Sc2SSe2 (Immm)

The starting structure is a calculated one from the Alexandria database (agm005914886).

How was it computed?
r2SCAN: meta-GGA DFT (VASP), gave the structure
HSE06: hybrid DFT (VASP), at the r2SCAN geometry
PBEsol: plane-wave DFT (VASP), relaxed for itself

Computing times, on virtual CPUs of a shared Intel Xeon server
Method | k-points | One run
r2SCAN (VASP) | 9×9×9 | not given
r2SCAN (GPAW) | 9×9×9 | 5.4 min on 8 CPUs
PBEsol (VASP) | 9×9×9 | not given
SCAN (VASP) | 9×9×9 | not given
TASK (VASP) | 9×9×9 | not given
r2SCAN0 (VASP) | 5×5×5 | not given
HSE06 (VASP) | 5×5×5 | not given
RPA@r2SCAN (VASP) | n/a | not given
One run is the wall time to compute the 5-atom cell from scratch, at fixed geometry with those k-points, plus any analysis of its bands, orbitals and charges, which differs between methods. The RPA's time for a cell covers about twenty starts of its program, on the primitive cell and several k-meshes, which count as one run.

The formation energy's elemental references include the S8 molecule.

Where are the atoms?
The crystal is orthorhombic (Immm). Its primitive cell in POSCAR format:
Sc2SSe2
1.0
-3.7373 0 0
0 5.403 0
1.8686 -2.7015 -5.7646
S Sc Se
1 2 2
Direct
0.5 0 0
0.8429 0.8429 0.6858
0.1571 0.1571 0.3142
0.1765 0.6765 0.353
0.8235 0.3235 0.647

Sc has 2 S at 2.60 and 4 Se at 2.68 to 2.71 Å.

What does the calculation predict?
Property | r2SCAN | HSE06 | PBEsol
Band gap (eV) | 0.76 | 1.24 | 0.17
Formation energy (eV/atom) | −2.022 | n/a | −1.773
Volume per atom (Å³) | 23.28 | n/a | 22.28
Harmonic-mean electron mass (m_e) | 0.459 | n/a | n/a
Harmonic-mean hole mass (m_e) | 0.33 | n/a | n/a

In r2SCAN the gap is indirect; the valence edge is mainly Se p; the conduction edge is mainly Sc d. r2SCAN0 typically makes a semiconductor's gap 0.7 eV too wide. The hybrid r2SCAN0 in the program VASP disagrees on the band gap, giving 2.16 eV.

What is known of its stability?
At 0 K, the machine-learned potential PET-OMat-S finds no imaginary vibration in a supercell of 80 atoms. The RPA's numerical error is about 5 meV per atom in a crystal with a clear gap and 15 in one without, or at times three times that, so it doesn't resolve smaller differences. In RPA@r2SCAN (VASP), at the r2SCAN geometry, this crystal's formation energy from the elements is −1.999 eV/atom.